Relaxed structures: InGaP2

In InGaP2, one In atom in 7 was replaced by Zn, Cd or Hg. All runs used one cell of 28 atoms, in which the atoms and the lattice relaxed.

Zn substituting for In in InGaP2 (R3m), 1 in 7, relaxed in PBE:
{"group": "R3", "cell": {"a": 10.619, "c": 19.892}, "sites": [["Ga", "3a", 0, 0, 0.5], ["Ga", "9b", 0.0465, 0.2337, 0.1656], ["Ga", "9b", 0.1439, 0.714, 0.5021], ["In", "9b", 0.0529, 0.2429, 0.6669], ["In", "9b", 0.1401, 0.7163, 0.001], ["P", "3a", 0, 0, 0.1229], ["P", "3a", 0, 0, 0.6192], ["P", "9b", 0.0478, 0.2385, 0.7961], ["P", "9b", 0.049, 0.2381, 0.2853], ["P", "9b", 0.1417, 0.7139, 0.1302], ["P", "9b", 0.1549, 0.7104, 0.6212], ["Zn", "3a", 0, 0, 0.0025]]}

Cd substituting for In in InGaP2 (R3m), 1 in 7, relaxed in PBE:
{"group": "R3", "cell": {"a": 10.675, "c": 20.039}, "sites": [["Cd", "3a", 0, 0, 0.996], ["Ga", "3a", 0, 0, 0.5005], ["Ga", "9b", 0.0482, 0.809, 0.1662], ["Ga", "9b", 0.1442, 0.4308, 0.4994], ["In", "9b", 0.0479, 0.8079, 0.6662], ["In", "9b", 0.1443, 0.4266, 0.999], ["P", "3a", 0, 0, 0.3813], ["P", "3a", 0, 0, 0.8694], ["P", "9b", 0.0467, 0.8116, 0.0483], ["P", "9b", 0.0487, 0.81, 0.5376], ["P", "9b", 0.1417, 0.4273, 0.3805], ["P", "9b", 0.1432, 0.4282, 0.8704]]}

Hg substituting for In in InGaP2 (R3m), 1 in 7, relaxed in PBE:
{"group": "R3", "cell": {"a": 10.673, "c": 20.042}, "sites": [["Ga", "3a", 0, 0, 0.5005], ["Ga", "9b", 0.048, 0.8093, 0.1663], ["Ga", "9b", 0.1437, 0.43, 0.4995], ["Hg", "3a", 0, 0, 0.9944], ["In", "9b", 0.0483, 0.8082, 0.6662], ["In", "9b", 0.1442, 0.4265, 0.9991], ["P", "3a", 0, 0, 0.3814], ["P", "3a", 0, 0, 0.8691], ["P", "9b", 0.0465, 0.812, 0.0483], ["P", "9b", 0.0485, 0.8099, 0.5376], ["P", "9b", 0.1419, 0.4272, 0.3806], ["P", "9b", 0.1432, 0.4283, 0.8706]]}
